Relaxed structures: HfSnPtSe6

A uniaxial stress strained HfSnPtSe6 along [1-100]. Positive strain is tensile. The atoms and the rest of the lattice relaxed, so that the only stress is the imposed one.

HfSnPtSe6 (P3m1), relaxed in LDA (SIESTA):
{"group": "P3m1", "cell": {"a": 3.746, "c": 16.873}, "sites": [["Hf", "1a", 0, 0, 0.6573], ["Pt", "1a", 0, 0, 0.3322], ["Se", "1b", "1/3", "2/3", 0.2553], ["Se", "1b", "1/3", "2/3", 0.5655], ["Se", "1b", "1/3", "2/3", 0.9145], ["Se", "1c", "2/3", "1/3", 0.1072], ["Se", "1c", "2/3", "1/3", 0.4092], ["Se", "1c", "2/3", "1/3", 0.7484], ["Sn", "1a", 0, 0, 0.0104]]}

HfSnPtSe6 (P3m1), -1% uniaxial strain along [1-100], relaxed in PBE+D3(BJ) (VASP):
{"group": "Cm", "cell": {"a": 6.456, "b": 3.776, "c": 17.168, "beta": 90.34}, "sites": [["Hf", "2a", 0.4995, 0.5, 0.6568], ["Pt", "2a", 0.0001, 0, 0.332], ["Se", "2a", 0.1662, 0.5, 0.7481], ["Se", "2a", 0.1666, 0.5, 0.4071], ["Se", "2a", 0.1678, 0.5, 0.1061], ["Se", "2a", 0.3321, 0, 0.5651], ["Se", "2a", 0.3335, 0, 0.9168], ["Se", "2a", 0.3337, 0, 0.2569], ["Sn", "2a", 0.0006, 0, 0.0111]]}

HfSnPtSe6 (P3m1), -1% uniaxial strain along [1-100], relaxed in LDA (SIESTA):
{"group": "Cm", "cell": {"a": 6.423, "b": 3.757, "c": 16.94, "beta": 90.38}, "sites": [["Hf", "2a", 0.4996, 0.5, 0.6574], ["Pt", "2a", 0.4995, 0.5, 0.3325], ["Se", "2a", 0.1661, 0.5, 0.4097], ["Se", "2a", 0.1662, 0.5, 0.7485], ["Se", "2a", 0.1684, 0.5, 0.1066], ["Se", "2a", 0.3318, 0, 0.5656], ["Se", "2a", 0.333, 0, 0.2554], ["Se", "2a", 0.3341, 0, 0.9142], ["Sn", "2a", 0.0013, 0, 0.01]]}

HfSnPtSe6 (P3m1), +1% uniaxial strain along [1-100], relaxed in PBE+D3(BJ) (VASP):
{"group": "Cm", "cell": {"a": 6.587, "b": 3.757, "c": 17.033, "beta": 90.3}, "sites": [["Hf", "2a", 0.4996, 0.5, 0.6565], ["Pt", "2a", 0.0001, 0, 0.3313], ["Se", "2a", 0.1656, 0.5, 0.5648], ["Se", "2a", 0.1668, 0.5, 0.9175], ["Se", "2a", 0.167, 0.5, 0.2566], ["Se", "2a", 0.3328, 0, 0.7478], ["Se", "2a", 0.3332, 0, 0.4061], ["Se", "2a", 0.3343, 0, 0.1073], ["Sn", "2a", 0.0006, 0, 0.0121]]}

HfSnPtSe6 (P3m1), +1% uniaxial strain along [1-100], relaxed in LDA (SIESTA):
{"group": "Cm", "cell": {"a": 6.553, "b": 3.736, "c": 16.805, "beta": 90.31}, "sites": [["Hf", "2a", 0.4992, 0.5, 0.6571], ["Pt", "2a", 0.0003, 0, 0.332], ["Se", "2a", 0.165, 0.5, 0.5653], ["Se", "2a", 0.1671, 0.5, 0.9148], ["Se", "2a", 0.1672, 0.5, 0.2552], ["Se", "2a", 0.3323, 0, 0.7482], ["Se", "2a", 0.3334, 0, 0.4089], ["Se", "2a", 0.3346, 0, 0.1077], ["Sn", "2a", 0.0009, 0, 0.0108]]}

HfSnPtSe6 (P3m1), +2% uniaxial strain along [1-100], relaxed in PBE+D3(BJ) (VASP):
{"group": "Cm", "cell": {"a": 6.652, "b": 3.748, "c": 16.952, "beta": 90.56}, "sites": [["Hf", "2a", 0.4992, 0.5, 0.6564], ["Pt", "2a", 0, 0, 0.331], ["Se", "2a", 0.1647, 0.5, 0.5645], ["Se", "2a", 0.1672, 0.5, 0.9179], ["Se", "2a", 0.1672, 0.5, 0.2564], ["Se", "2a", 0.3322, 0, 0.7476], ["Se", "2a", 0.3329, 0, 0.4057], ["Se", "2a", 0.3354, 0, 0.108], ["Sn", "2a", 0.0013, 0, 0.0125]]}

HfSnPtSe6 (P3m1), +2% uniaxial strain along [1-100], relaxed in LDA (SIESTA):
{"group": "Cm", "cell": {"a": 6.618, "b": 3.728, "c": 16.74, "beta": 90.59}, "sites": [["Hf", "2a", 0.499, 0.5, 0.6569], ["Pt", "2a", 0.4998, 0.5, 0.3318], ["Se", "2a", 0.1641, 0.5, 0.5651], ["Se", "2a", 0.1671, 0.5, 0.2551], ["Se", "2a", 0.168, 0.5, 0.9152], ["Se", "2a", 0.3318, 0, 0.7479], ["Se", "2a", 0.3326, 0, 0.4085], ["Se", "2a", 0.3358, 0, 0.1083], ["Sn", "2a", 0.0019, 0, 0.0112]]}

HfSnPtSe6 (P3m1), +2% uniaxial strain along [1-100], other dimensions held, relaxed in PBE+D3(BJ) (VASP):
{"group": "Cm", "cell": {"a": 6.652, "b": 3.765, "c": 17.106, "beta": 90.0}, "sites": [["Hf", "2a", 0.4981, 0.5, 0.3437], ["Pt", "2a", 0.0004, 0, 0.6691], ["Se", "2a", 0.1658, 0.5, 0.4346], ["Se", "2a", 0.1689, 0.5, 0.7429], ["Se", "2a", 0.1689, 0.5, 0.0811], ["Se", "2a", 0.3297, 0, 0.2533], ["Se", "2a", 0.3319, 0, 0.5952], ["Se", "2a", 0.3345, 0, 0.8928], ["Sn", "2a", 0.0017, 0, 0.9873]]}

HfSnPtSe6 (P3m1), +2% uniaxial strain along [1-100], other dimensions held, relaxed in LDA (SIESTA):
{"group": "Cm", "cell": {"a": 6.618, "b": 3.746, "c": 16.876, "beta": 90.0}, "sites": [["Hf", "2a", 0.4973, 0.5, 0.3432], ["Pt", "2a", 0.4999, 0.5, 0.6685], ["Se", "2a", 0.1644, 0.5, 0.4341], ["Se", "2a", 0.1686, 0.5, 0.7443], ["Se", "2a", 0.1709, 0.5, 0.0837], ["Se", "2a", 0.3284, 0, 0.2531], ["Se", "2a", 0.3314, 0, 0.5925], ["Se", "2a", 0.3358, 0, 0.8922], ["Sn", "2a", 0.0033, 0, 0.9884]]}
